Relaxed structures: PbSnSSe

Biaxial strain was applied to PbSnSSe in the (001) plane. Positive strain is tensile. Indices refer to the conventional cell of the ordered crystal (Pmm2). The atoms and the rest of the lattice relaxed, so that the only stress is the imposed one.

PbSnSSe (Pmm2), -0.75% biaxial strain in the (001) plane, relaxed in PBE (GPAW):
{"group": "Pmm2", "cell": {"a": 4.213, "b": 5.976, "c": 4.429}, "sites": [["Pb", "1a", 0, 0, 0.2626], ["S", "1b", 0, 0.5, 0.1947], ["Se", "1c", 0.5, 0, 0.7465], ["Sn", "1d", 0.5, 0.5, 0.7962]]}

PbSnSSe (Pmm2), -1.5% biaxial strain in the (001) plane, relaxed in PBE (GPAW):
{"group": "Pmm2", "cell": {"a": 4.181, "b": 5.931, "c": 4.46}, "sites": [["Pb", "1a", 0, 0, 0.2644], ["S", "1b", 0, 0.5, 0.1937], ["Se", "1c", 0.5, 0, 0.7459], ["Sn", "1d", 0.5, 0.5, 0.7959]]}

PbSnSSe (Pmm2), -2.25% biaxial strain in the (001) plane, relaxed in PBE (GPAW):
{"group": "Pmm2", "cell": {"a": 4.15, "b": 5.886, "c": 4.494}, "sites": [["Pb", "1a", 0, 0, 0.2663], ["S", "1b", 0, 0.5, 0.1925], ["Se", "1c", 0.5, 0, 0.7454], ["Sn", "1d", 0.5, 0.5, 0.7958]]}

PbSnSSe (Pmm2), -2.25% biaxial strain in the (001) plane, other dimensions held, relaxed in PBE (GPAW):
{"group": "Pmm2", "cell": {"a": 4.15, "b": 5.886, "c": 4.401}, "sites": [["Pb", "1a", 0, 0, 0.262], ["S", "1b", 0, 0.5, 0.199], ["Se", "1c", 0.5, 0, 0.748], ["Sn", "1d", 0.5, 0.5, 0.791]]}
